Crystal record: BaHfN2O8 (P-3m1)

This crystal was derived from BaHfP2O8 (P-3m1) by replacing P by N.

Method
The geometry is from r2SCAN (VASP, 520 eV cutoff) under symmetry constraints. Single-point runs followed with the hybrid HSE06 (VASP). Values from PBEsol (VASP) follow a separate relaxation.

Computing times, on virtual CPUs of a shared Intel Xeon server
Method | k-points | One run
r2SCAN (VASP) | 5×5×3 | 2.4 min on 1 CPU
PBEsol (VASP) | 5×5×3 | 59 s on 1 CPU
SCAN (VASP) | 5×5×3 | 3.3 min on 1 CPU
DD-RSH-CAM (VASP) | 3×3×2 | 4 min on 6 CPUs
HSE06 (VASP) | 3×3×2 | 3.5 min on 6 CPUs
One run is the wall time to compute the 12-atom cell from scratch, at fixed geometry with those k-points, plus any analysis of its bands, orbitals and charges, which differs between methods. One run of DD-RSH-CAM (VASP) leaves out the run for its permittivity. Semilocal runs correct the energies, forces and stresses of HSE06 (VASP) for a coarse k-mesh, and a single run's time leaves them out.

A machine-learned potential finds that this structure, once disturbed, distorts and gains at least 36 meV per atom. Optical values are for the mean permittivity over polarisations, from direct transitions, broadened by 0.1 eV or more, and lack excitons, local fields and phonons. They have a k-mesh of their own (8×8×4), which can leave them a few per cent off. For HSE06 they come from the transitions of r2SCAN, all moved by the difference between the direct gaps, which can jump by a few tenths of an eV where that gap changes its k-point or its bands. The onset of absorption is not the band gap. In tests on known crystals, it was typically 23% too low in PBEsol and 8% too low in r2SCAN, but 9% too high with the hybrid HSE06. In tests on transparent crystals, the index at 589 nm was typically 11% too high in PBEsol and 6% too high in r2SCAN, and 3 or 4% off with the hybrid HSE06. The HSE06 k-mesh is coarse, which can put its gap about 0.05 eV off.

Structure
The crystal is trigonal (P-3m1). Its primitive cell in extended XYZ format, in Å:
12
Lattice="4.9475 0 0 -2.4738 4.2847 0 0 0 7.5531" pbc="T T T"
O 0 2.856 0.681
O 2.474 1.428 6.872
O -1.122 3.504 2.478
O 3.595 0.781 5.075
O 0 1.561 2.478
O 2.474 2.723 5.075
O 1.122 3.504 2.478
O 1.352 0.781 5.075
N 0 2.856 2.004
N 2.474 1.428 5.549
Ba 0 0 0
Hf 0 0 3.777

Hf has 6 O at 2.03 Å; N has 4 O at 1.32 to 1.38 Å.

Properties
Property | r2SCAN | HSE06 | PBEsol
Band gap (eV) | 3.73 | 5.06 | 3.11
Formation energy (eV/atom) | −1.435 | n/a | −1.447
Volume per atom (Å³) | 13.34 | n/a | 13.16
Onset of strong absorption (10 per μm), in eV | 5.07 | 6.32 | 4.43
Reflectance at 589 nm (%) | 8.7 | 7.4 | 10.4
Refractive index at 589 nm | 1.84 | 1.75 | 1.95

In r2SCAN the gap is direct; the valence edge is mainly O p; the conduction edge is mainly Hf d. The hybrid DD-RSH-CAM in the program VASP disagrees on the band gap, giving 7.12 eV. LMBJ in the program VASP has no result, as it failed a test of convergence.

Stability
At 0 K, PBEsol finds it unstable, with imaginary vibration at the zone centre (down to 157i cm⁻¹).